MgGd2IrO6 (P21/c)

The starting structure is Materials Project mp-1188236.

Method
VASP relaxed the atoms and the lattice in PBE+U, with PBE PAW potentials (O, Mg, Gd, Ir), a 520 eV cutoff, Gaussian smearing of 0.05 eV, U = 6 eV on Gd f and 5×4×3 k-points along the computed cell's own vectors. The spins are collinear and spin–orbit coupling is left out, so no moment has an orbital part. An atom's moment is the part within a sphere round it, so the atoms' moments needn't add up to the cell's. In a test, a search of spin orders like the one below ended with antiparallel spins for three in four known antiferromagnets, and with parallel ones for seven in eight ferromagnets.

Computing times, on virtual CPUs of a shared Intel Xeon server
Method | k-points | Work | Runs | Total CPU time
PBE+U (VASP) | 5×4×3 | 1 cell of 20 atoms, relaxed | 6 | 7.2 h
A total includes any relaxation, mostly from another method's geometry, and further runs for band edges, spin states, other properties or references, whose cells and meshes can differ.

The PBE+U formation energy is against the pure elements, each relaxed by the same method. It includes the fitted corrections of Wang et al. (2021) that the Materials Project uses: −0.687 eV for each O. In a test on known compounds, such values lay typically 0.05 eV per atom from measured enthalpies, and over 0.18 in one case of ten. It doesn't show whether the crystal is stable against other compounds.

Structure
The crystal is monoclinic, P21/c (No. 14), with a = 5.394 Å, b = 5.759 Å, c = 9.410 Å, β = 124.5°. These and the sites are of the conventional cell, and the computed one has 20 atoms.

Element | Site | Position | Spin moment in PBE+U (μB)
O | 4e | 0.2487, 0.6965, 0.0563 | −0.06
O | 4e | 0.1402, 0.0393, 0.2527 | −0.08
O | 4e | 0.3709, 0.1995, 0.0572 | −0.07
Mg | 2a | 0, 0, 0 | 0.00
Gd | 4e | 0.2703, 0.4294, 0.2489 | 6.84
Ir | 2d | 1/2, 0, 1/2 | −0.58

Results
Net spin moment of the 20-atom cell: PBE+U gives 26.02 μB
Formation energy: PBE+U gives −2.906 eV/atom
Volume: PBE+U gives 12.04 Å³ per atom

In PBE+U the state given has antiparallel spins that don't cancel, and no gap or one of under 0.1 eV. Its spins started with sizes of 7 μB on Gd and 1 μB on Ir. The crystal was first relaxed from a start with parallel spins, and two other patterns of signs were then tried at that geometry. The lower lay 5 meV per atom of Gd or Ir below the first state, so it was relaxed in its turn and is the one given. The first had parallel spins, with a net moment of 29.94 μB for this cell. So small a difference leaves the true order open. The relaxation kept the symmetry of the atoms and their starting spins. Any distortions of under 0.02 Å were then averaged out.